Relaxed structures: SnGeSeTe

In SnGeSeTe, a fraction x of the Ge atoms was replaced by Pb. Every composition used one cell of 8 atoms with 2 of these sites, and the atoms and the lattice relaxed.

SnGeSeTe (P21/m), relaxed in rVV10 (our DFT code):
{"group": "P2_1/m", "cell": {"a": 4.874, "b": 4.208, "c": 11.679, "beta": 90.73}, "sites": [["Ge", "2e", 0.1503, 0.75, 0.1032], ["Se", "2e", 0.4868, 0.25, 0.1326], ["Sn", "2e", 0.4103, 0.75, 0.6306], ["Te", "2e", 0.0159, 0.75, 0.3404]]}

SnGeSeTe (P21/m), relaxed in optB86b-vdW (VASP):
{"group": "P2_1/m", "cell": {"a": 4.735, "b": 4.139, "c": 11.39, "beta": 90.6}, "sites": [["Ge", "2e", 0.1456, 0.75, 0.0985], ["Se", "2e", 0.487, 0.25, 0.1326], ["Sn", "2e", 0.4232, 0.75, 0.6255], ["Te", "2e", 0.0134, 0.75, 0.3401]]}

Sn2PbGeSe2Te2 (Pm), relaxed in rVV10 (our DFT code):
{"group": "Pm", "cell": {"a": 4.698, "b": 4.374, "c": 12.078, "beta": 90.41}, "sites": [["Ge", "1a", 0.847, 0, 0.8812], ["Pb", "1b", 0.1234, 0.5, 0.1047], ["Se", "1a", 0.5417, 0, 0.135], ["Se", "1b", 0.5037, 0.5, 0.8644], ["Sn", "1a", 0.5821, 0, 0.3643], ["Sn", "1b", 0.4056, 0.5, 0.6314], ["Te", "1a", 0.9678, 0, 0.6556], ["Te", "1b", 0.0287, 0.5, 0.3635]]}

Sn2PbGeSe2Te2 (Pm), relaxed in optB86b-vdW (VASP):
{"group": "Pm", "cell": {"a": 4.596, "b": 4.294, "c": 11.805, "beta": 90.03}, "sites": [["Ge", "1b", 0.8573, 0.5, 0.1165], ["Pb", "1a", 0.1068, 0, 0.8973], ["Se", "1a", 0.5106, 0, 0.1376], ["Se", "1b", 0.534, 0.5, 0.8634], ["Sn", "1a", 0.431, 0, 0.3749], ["Sn", "1b", 0.5598, 0.5, 0.6317], ["Te", "1a", 0.0174, 0, 0.635], ["Te", "1b", 0.9831, 0.5, 0.3436]]}

Sn2PbGeSe2Te2 (Pm), relaxed in LDA (CP2K):
{"group": "Pm", "cell": {"a": 4.586, "b": 4.19, "c": 11.51, "beta": 90.34}, "sites": [["Ge", "1a", 0.8541, 0, 0.8893], ["Pb", "1b", 0.1213, 0.5, 0.0985], ["Se", "1a", 0.5287, 0, 0.1345], ["Se", "1b", 0.5132, 0.5, 0.8638], ["Sn", "1a", 0.5713, 0, 0.3683], ["Sn", "1b", 0.4164, 0.5, 0.6255], ["Te", "1a", 0.9794, 0, 0.6584], ["Te", "1b", 0.0156, 0.5, 0.3617]]}

SnPbSeTe (P4/nmm), relaxed in r2SCAN+rVV10 (our DFT code):
{"group": "P4/nmm", "origin": 2, "cell": {"a": 4.406, "c": 12.499}, "sites": [["Pb", "2c", 0.25, 0.25, 0.1208], ["Se", "2c", 0.25, 0.25, 0.8708], ["Sn", "2c", 0.25, 0.25, 0.6361], ["Te", "2c", 0.25, 0.25, 0.3756]]}

SnPbSeTe (P4/nmm), relaxed in rVV10 (our DFT code):
{"group": "P4/nmm", "origin": 2, "cell": {"a": 4.487, "c": 12.738}, "sites": [["Pb", "2c", 0.25, 0.25, 0.1199], ["Se", "2c", 0.25, 0.25, 0.8725], ["Sn", "2c", 0.25, 0.25, 0.6356], ["Te", "2c", 0.25, 0.25, 0.3756]]}

SnPbSeTe (P4/nmm), relaxed in LDA (CP2K):
{"group": "P4/nmm", "origin": 2, "cell": {"a": 4.328, "c": 12.281}, "sites": [["Pb", "2c", 0.25, 0.25, 0.1194], ["Se", "2c", 0.25, 0.25, 0.8724], ["Sn", "2c", 0.25, 0.25, 0.6366], ["Te", "2c", 0.25, 0.25, 0.376]]}
